Crystal record: ZrTi6Sn4 (R-3m)

The starting structure is a calculated one from the Open Quantum Materials Database.

How was it computed?
r2SCAN: meta-GGA DFT (VASP), gave the structure
HSE06: hybrid DFT (VASP), at the r2SCAN geometry
PBEsol: plane-wave DFT (VASP), relaxed for itself
PET-MAD-S 1.6: machine-learned potential, relaxed for itself

Computing times, on virtual CPUs of a shared Intel Xeon server
Method | k-points | One run
r2SCAN (VASP) | 7×7×7 | not given
r2SCAN (GPAW) | 7×7×7 | 20 min on 8 CPUs
PBEsol (VASP) | 7×7×7 | not given
MS1 (VASP) | 7×7×7 | not given
HSE06 (VASP) | 6×6×6 | not given
PET-MAD-S 1.6 | n/a | under 1 s on 1 CPU
One run is the wall time to compute the 11-atom cell from scratch, at fixed geometry with those k-points, plus any analysis of its bands, orbitals and charges, which differs between methods. HSE06 (VASP) takes its exact exchange from every second k-point along each axis.

HSE06 tends to make a metal's bands too wide and its moments too large, so a GGA is often nearer to measurement. The density of states is a broadened average over interpolated bands, and can be 20% or more from the value at the Fermi level itself.

What does the calculation predict?
Property | r2SCAN | HSE06 | PBEsol | PET-MAD-S 1.6
Formation energy (eV/atom) | −0.438 | n/a | −0.471 | −0.453
Volume per atom (Å³) | 19.28 | n/a | 18.69 | 19.26
Bulk modulus (GPa) | n/a | n/a | n/a | 108
Density of states within 0.4 eV of E_F (states/eV per atom) | 0.99 | 0.67 | 1.04 | n/a

It has no band gap in r2SCAN, and the states at the Fermi level are mainly Ti d. It has none in HSE06 either.

What is known of its stability?
At 0 K, PET-MAD-S 1.6 finds no imaginary vibration in a supercell of 44 atoms.

Where are the atoms?
Trigonal, R-3m (No. 166, hexagonal axes), with a = 5.705 Å, c = 22.566 Å
Ti 18h (0.0081, 0.5040, 0.1062)
Zr 3a (0, 0, 0)
Sn 6c (0, 0, 0.1252), 6c (0, 0, 0.3322)